Trigonal Cd2Zn3STe4 from first principles

The starting structure is that of ZnTe (F-43m), with 1/5 of the Te replaced by S and 2/5 of the Zn replaced by Cd in one ordered arrangement.

How was it computed?
We optimised the atoms and lattice with plane-wave HSE06 in our DFT code, keeping the symmetry. For comparison we relaxed it with r2SCAN (our DFT code) and the machine-learned potential PET-OMAD-S.

Computing times, on virtual CPUs of a shared AMD EPYC server
Method | k-points | One run
HSE06 (our DFT code) | 6×6×6 | 72 s on 12 CPUs
HSE06 (VASP) | 4×4×4 | not given
r2SCAN (our DFT code) | 6×6×6 | 2 min on 1 CPU
r2SCAN+rVV10 (our DFT code) | 6×6×6 | 80 s on 1 CPU
HISS (our DFT code) | 4×4×4 | 97 s on 4 CPUs
PET-OMAD-S | n/a | under 1 s on 1 CPU
One run is the wall time to compute the 10-atom cell from scratch, at fixed geometry with those k-points, plus any analysis of its bands, orbitals and charges, which differs between methods. Semilocal runs correct the energies, forces and stresses of HSE06 (VASP) and HISS (our DFT code) for a coarse k-mesh, and a single run's time leaves them out.

Spin-orbit coupling is left out of the properties listed below, though the crystal holds Te. The formation energy's elemental references include the S8 molecule.

What does the calculation predict?
Property | Method and value
Band gap (eV) | HSE06 gives 1.05, r2SCAN gives 0.61
Formation energy (eV/atom) | HSE06 gives −0.598, r2SCAN gives −0.562, PET-OMAD-S gives −0.398
Volume per atom (Å³) | HSE06 gives 29.56, r2SCAN gives 29.25, PET-OMAD-S gives 28.56
Bulk modulus (GPa) | PET-OMAD-S gives 46

In HSE06 the gap is direct; the valence edge is mainly Te p. Local-orbital LDA in the program CP2K disagrees on the band gap, giving 0.03 eV. PBEsol in our DFT code disagrees on the band gap, giving 0.15 eV.

What is known of its stability?
At 0 K, PBEsol in our DFT code finds no imaginary vibration at the zone centre.

Where are the atoms?
data_Cd2Zn3STe4
_symmetry_space_group_name_H-M 'R3m'
_symmetry_Int_Tables_number 160
_cell_length_a 4.361
_cell_length_b 4.361
_cell_length_c 53.841
_cell_angle_alpha 90
_cell_angle_beta 90
_cell_angle_gamma 120
loop_
_atom_site_label
_atom_site_fract_x
_atom_site_fract_y
_atom_site_fract_z
S1 0 0 0.7498
Zn1 0 0 0.8998
Zn2 0 0 0.094
Zn3 0 0 0.7063
Cd1 0 0 0.304
Cd2 0 0 0.4979
Te1 0 0 0.9489
Te2 0 0 0.5501
Te3 0 0 0.143
Te4 0 0 0.3562